Mg4Fe6MoO16 (Fmm2)

The starting structure is that of Ca4Al6WO16 (I-43m), with Al replaced by Fe, W replaced by Mo, and Ca replaced by Mg.

Method
VASP relaxed the atoms and the lattice in PBE+U, with PBE PAW potentials (O, Mg, Fe_pv, Mo_pv), a 520 eV cutoff, Gaussian smearing of 0.05 eV, U = 5.3 eV on Fe d, U = 4.38 eV on Mo d and 4×4×4 k-points along the computed cell's own vectors. r2SCAN was run once at that geometry, with no U, from the same starting spins. The spins are collinear and spin–orbit coupling is left out, so no moment has an orbital part. An atom's moment is the part within a sphere round it, so the atoms' moments needn't add up to the cell's. In a test, such moments on V to Ni lay typically 0.2 to 0.4 μB from measured ordered moments. In a test, a search of spin orders like the one below ended with antiparallel spins for three in four known antiferromagnets, and with parallel ones for seven in eight ferromagnets.

Computing times, on virtual CPUs of a shared Intel Xeon server
Method | k-points | Work | Runs | Total CPU time
PBE+U (VASP) | 4×4×4 | 1 cell of 27 atoms, relaxed | 6 | 3.7 h
r2SCAN (VASP) | 4×4×4 | 1 cell of 27 atoms, fixed geometry | 1 | 2.3 h
A total includes any relaxation, mostly from another method's geometry, and further runs for band edges, spin states, other properties or references, whose cells and meshes can differ.

The relaxed crystal lies within 0.1 Å of the higher symmetry I-43m. In a test of crystals so near a higher symmetry, about one in twenty had stopped over 1 meV per atom short of its minimum. The PBE+U formation energy is against the pure elements, each relaxed by the same method but with no U on Fe or Mo. It includes the fitted corrections of Wang et al. (2021) that the Materials Project uses: −0.687 eV for each O, −2.256 eV for each Fe and −3.202 eV for each Mo. In a test on known compounds, such values lay typically 0.05 eV per atom from measured enthalpies, and over 0.18 in one case of ten. It doesn't show whether the crystal is stable against other compounds.

Structure
The crystal is orthorhombic (Fmm2). Its 27-atom cell in fractional coordinates:
a, b, c = 8.038, 8.053, 8.053 Å; α, β, γ = 109.61°, 109.44°, 109.44°
O 0.7034 0.257 0.257
O 0.5526 0.553 0.2986
O 0.5526 0.2986 0.553
O 0.7441 0.0003 0.446
O 0.7441 0.446 0.0003
O 0.2559 0.7019 0.2562
O 0.4474 0.0003 0.746
O 0 0.7439 0.4453
O 0 0.4453 0.7439
O 0.4474 0.746 0.0003
O 0.2559 0.2562 0.7019
O 0.7795 0.7796 0.7796
O 0 0.0002 0.2207
O 0.2205 0.0001 0.0001
O 0 0.2207 0.0002
O 0.2966 0.5536 0.5536
Mg 0 0.9997 0.4679
Mg 0 0.4679 0.9997
Mg 0.5306 0.5308 0.5308
Mg 0.4694 0.0002 0.0002
Fe 0.5 0.2504 0.7504
Fe 0.7506 0.2498 0.4997
Fe 0.7506 0.4997 0.2498
Fe 0.2494 0.4991 0.7491
Fe 0.2494 0.7491 0.4991
Fe 0.5 0.7504 0.2504
Mo 0 0.0002 0.0002

Spin moments in μB, in the same order of atoms:
PBE+U: 0.00 −0.24 0.24 0.00 0.00 0.00 0.24 0.00 0.00 −0.24 0.00 0.00 0.00 0.00 0.00 0.00 0.00 0.00 0.00 0.00 4.21 4.18 −4.18 −4.18 4.18 −4.21 0.00
r2SCAN: 0.00 −0.31 0.31 −0.01 0.01 −0.01 0.31 0.00 0.00 −0.31 0.01 0.00 0.00 0.00 0.00 0.00 0.00 0.00 0.00 0.00 3.98 3.93 −3.93 −3.93 3.93 −3.98 0.00

Results
Property | Method and value
Net spin moment of the 27-atom cell | PBE+U gives 0.00 μB, r2SCAN gives 0.00 μB
Formation energy | PBE+U gives −2.093 eV/atom
Volume | PBE+U gives 14.85 Å³ per atom

In PBE+U the state given has antiparallel spins that cancel, and a gap at the computed k-points. Its spins started with sizes of 5 μB on Fe. The crystal was first relaxed from a start with parallel spins, and two other patterns of signs were then tried at that geometry. The lower lay 148 meV per atom of Fe below the first state, so it was relaxed in its turn and is the one given. The first had parallel spins, with a net moment of 30.00 μB for this cell. An order that wasn't tried may lie lower. The relaxation kept the symmetry of the atoms and their starting spins. Any distortions of under 0.02 Å were then averaged out. The crystal started in the space group I-43m and ended in Fmm2. That change may belong to this one state at 0 K, and need not be seen in a sample.